Relaxed structures: Mo4S3Se2Te3

In Mo4S3Se2Te3, one Mo atom in 12 (site 2 of 4) was replaced by V, Fe or Re. All runs used one cell of 36 atoms, in which the atoms and the lattice relaxed.

Mo4S3Se2Te3 (P3m1), relaxed in PBE+D3(BJ) (GPAW):
{"group": "P3m1", "cell": {"a": 3.306, "c": 25.542}, "sites": [["Mo", "1a", 0, 0, 0.3767], ["Mo", "1a", 0, 0, 0.8734], ["Mo", "1b", "1/3", "2/3", 0.1263], ["Mo", "1b", "1/3", "2/3", 0.6362], ["S", "1a", 0, 0, 0.1843], ["S", "1b", "1/3", "2/3", 0.814], ["S", "1b", "1/3", "2/3", 0.9325], ["Se", "1a", 0, 0, 0.7005], ["Se", "1b", "1/3", "2/3", 0.4411], ["Te", "1a", 0, 0, 0.0513], ["Te", "1a", 0, 0, 0.5616], ["Te", "1b", "1/3", "2/3", 0.3021]]}

Fe substituting for Mo (site 2 of 4) in Mo4S3Se2Te3 (P3m1), 1 in 12, spin-polarized, relaxed in PBE+D3(BJ) (GPAW):
{"group": "P31m", "cell": {"a": 5.71, "c": 25.548}, "sites": [["Fe", "1a", 0, 0, 0.6365], ["Mo", "1a", 0, 0, 0.1263], ["Mo", "2b", "1/3", "2/3", 0.1263], ["Mo", "2b", "1/3", "2/3", 0.6361], ["Mo", "3c", 0, 0.3335, 0.8739], ["Mo", "3c", 0, 0.3341, 0.3767], ["S", "1a", 0, 0, 0.8149], ["S", "1a", 0, 0, 0.933], ["S", "2b", "1/3", "2/3", 0.8145], ["S", "2b", "1/3", "2/3", 0.9329], ["S", "3c", 0, 0.3333, 0.1844], ["Se", "1a", 0, 0, 0.4407], ["Se", "2b", "1/3", "2/3", 0.4415], ["Se", "3c", 0, 0.3176, 0.6985], ["Te", "1a", 0, 0, 0.302], ["Te", "2b", "1/3", "2/3", 0.3018], ["Te", "3c", 0, 0.3215, 0.5623], ["Te", "3c", 0, 0.3334, 0.0511]]}

Re substituting for Mo (site 2 of 4) in Mo4S3Se2Te3 (P3m1), 1 in 12, relaxed in PBE+D3(BJ) (GPAW):
{"group": "P31m", "cell": {"a": 5.711, "c": 25.514}, "sites": [["Mo", "1a", 0, 0, 0.1266], ["Mo", "2b", "1/3", "2/3", 0.1266], ["Mo", "2b", "1/3", "2/3", 0.6355], ["Mo", "3c", 0, 0.3334, 0.8738], ["Mo", "3c", 0, 0.3336, 0.377], ["Re", "1a", 0, 0, 0.6354], ["S", "1a", 0, 0, 0.8145], ["S", "1a", 0, 0, 0.933], ["S", "2b", "1/3", "2/3", 0.8144], ["S", "2b", "1/3", "2/3", 0.933], ["S", "3c", 0, 0.3333, 0.1848], ["Se", "1a", 0, 0, 0.4415], ["Se", "2b", "1/3", "2/3", 0.4417], ["Se", "3c", 0, 0.3303, 0.7001], ["Te", "1a", 0, 0, 0.3021], ["Te", "2b", "1/3", "2/3", 0.302], ["Te", "3c", 0, 0.3317, 0.5598], ["Te", "3c", 0, 0.3333, 0.0513]]}
